Monoclinic Hf2CuAl3 from first principles

The starting structure is that of Hf2CuGa3 (Cm), with Ga replaced by Al.

VASP relaxed the cell in PBEsol, with PBE PAW potentials (Al, Cu, Hf_pv), a 500 eV cutoff, Gaussian smearing of 0.1 eV. A copy was also relaxed with the machine-learned potential MACE-MPA-0.

Computing times, on virtual CPUs of a shared server
Method | k-points | One run
PBEsol (VASP) | 10×10×7 | 4.8 min on 2 CPUs
MACE-MPA-0 | n/a | under 1 s on 1 CPU
One run is the wall time to compute the 6-atom cell from scratch, at fixed geometry with those k-points, plus any analysis of its bands, orbitals and charges, which differs between methods.

The density of states is a broadened average over interpolated bands, and can be 20% or more from the value at the Fermi level itself.

Property | PBEsol | MACE-MPA-0
Formation energy (eV/atom) | −0.404 | −0.400
Volume per atom (Å³) | 16.63 | 16.92
Bulk modulus (GPa) | n/a | 121
Density of states at E_F (states/eV per atom) | 0.36 | n/a

It has no band gap in PBEsol, and the states at the Fermi level are mainly Hf d.

At 0 K, MACE-MPA-0 finds no imaginary vibration in a supercell of 48 atoms.

{"space_group": "Cm (No. 8)", "abc_angstrom": [9.707, 4.29, 6.217], "angles": [90, 129.56, 90], "sites": [["Al", "2a", 0.1525, 0, 0.6655], ["Al", "2a", 0.1775, 0, 0.1611], ["Al", "2a", 0.8357, 0, 0.866], ["Cu", "2a", 0.831, 0, 0.2952], ["Hf", "2a", 0.4819, 0, 0.7391], ["Hf", "2a", 0.5213, 0, 0.273]]}